Relaxed structures: Al2PAs

One point defect at a time was put into Al2PAs: As-on-Al antisite; Al-on-P antisite; P-on-As antisite. The perfect cell has 32 atoms. Its lattice was held, and the atoms relaxed.

Al2PAs (P-4m2), relaxed in PBE+D3(BJ) (GPAW):
{"group": "P-4m2", "cell": {"a": 3.934, "c": 5.561}, "sites": [["Al", "2g", 0, 0.5, 0.7591], ["As", "1d", 0, 0, 0.5], ["P", "1b", 0.5, 0.5, 0]]}

A neutral As-on-Al antisite in Al2PAs (P-4m2), 32-atom cell, relaxed in PBE (VASP):
{"group": "Fmm2", "cell": {"a": 15.888, "b": 15.888, "c": 11.231}, "sites": [["Al", "4a", 0, 0, 0.9969], ["Al", "8b", 0.25, 0.25, 0.495], ["Al", "8c", 0, 0.2469, 0.9959], ["Al", "8d", 0.2488, 0, 0.9946], ["Al", "16e", 0.1248, 0.1264, 0.7564], ["Al", "16e", 0.1258, 0.1264, 0.2536], ["As", "4a", 0, 0, 0.4927], ["As", "8d", 0.1249, 0, 0.1265], ["As", "8d", 0.1297, 0, 0.6311], ["As", "16e", 0.1254, 0.2495, 0.6239], ["P", "8c", 0, 0.1232, 0.8757], ["P", "8c", 0, 0.1352, 0.368], ["P", "16e", 0.25, 0.1252, 0.3753]]}

A neutral As-on-Al antisite in Al2PAs (P-4m2), 32-atom cell, relaxed in PBE+D3(BJ) (GPAW):
{"group": "Fmm2", "cell": {"a": 15.736, "b": 15.736, "c": 11.122}, "sites": [["Al", "4a", 0, 0, 0.9972], ["Al", "8b", 0.25, 0.25, 0.4949], ["Al", "8c", 0, 0.2469, 0.9963], ["Al", "8d", 0.2489, 0, 0.9946], ["Al", "16e", 0.1246, 0.1264, 0.7562], ["Al", "16e", 0.1259, 0.1263, 0.2538], ["As", "4a", 0, 0, 0.4921], ["As", "8d", 0.1251, 0, 0.1266], ["As", "8d", 0.1293, 0, 0.6307], ["As", "16e", 0.1255, 0.2496, 0.624], ["P", "8c", 0, 0.1232, 0.8758], ["P", "8c", 0, 0.1352, 0.3682], ["P", "16e", 0.2499, 0.1252, 0.8752]]}

A neutral Al-on-P antisite in Al2PAs (P-4m2), 32-atom cell, relaxed in PBE (VASP):
{"group": "I-42m", "cell": {"a": 11.235, "c": 11.231}, "sites": [["Al", "2a", 0, 0, 0], ["Al", "8i", 0.1203, 0.1203, 0.6248], ["Al", "8i", 0.1389, 0.1389, 0.1143], ["Al", "16j", 0.1228, 0.3741, 0.3794], ["As", "16j", 0.0008, 0.2499, 0.246], ["P", "2b", 0, 0, 0.5], ["P", "4c", 0, 0.5, 0], ["P", "8i", 0.2392, 0.2392, 0.4971]]}

A neutral Al-on-P antisite in Al2PAs (P-4m2), 32-atom cell, relaxed in PBE+D3(BJ) (GPAW):
{"group": "I-42m", "cell": {"a": 11.127, "c": 11.122}, "sites": [["Al", "2a", 0, 0, 0], ["Al", "8i", 0.1199, 0.1199, 0.6257], ["Al", "8i", 0.1393, 0.1393, 0.113], ["Al", "16j", 0.1224, 0.3738, 0.3792], ["As", "16j", 0.0009, 0.2497, 0.2451], ["P", "2b", 0, 0, 0.5], ["P", "4c", 0, 0.5, 0], ["P", "8i", 0.2382, 0.2382, 0.4966]]}

A neutral P-on-As antisite in Al2PAs (P-4m2), 32-atom cell, relaxed in PBE (VASP):
{"group": "I-42m", "cell": {"a": 11.235, "c": 11.231}, "sites": [["Al", "8i", 0.1217, 0.1217, 0.626], ["Al", "8i", 0.1254, 0.1254, 0.1298], ["Al", "16j", 0.1251, 0.3744, 0.8699], ["As", "2a", 0, 0, 0], ["As", "4c", 0, 0.5, 0], ["As", "8i", 0.2491, 0.2491, 0.5001], ["P", "2b", 0, 0, 0.5], ["P", "16j", 0, 0.249, 0.7489]]}

A neutral P-on-As antisite in Al2PAs (P-4m2), 32-atom cell, relaxed in PBE+D3(BJ) (GPAW):
{"group": "I-42m", "cell": {"a": 11.127, "c": 11.122}, "sites": [["Al", "8i", 0.1217, 0.8783, 0.3739], ["Al", "8i", 0.1254, 0.8746, 0.8703], ["Al", "16j", 0.125, 0.3744, 0.8699], ["As", "2a", 0, 0, 0], ["As", "4c", 0, 0.5, 0], ["As", "8i", 0.2491, 0.2491, 0.5002], ["P", "2b", 0, 0, 0.5], ["P", "16j", 0.0001, 0.249, 0.7489]]}
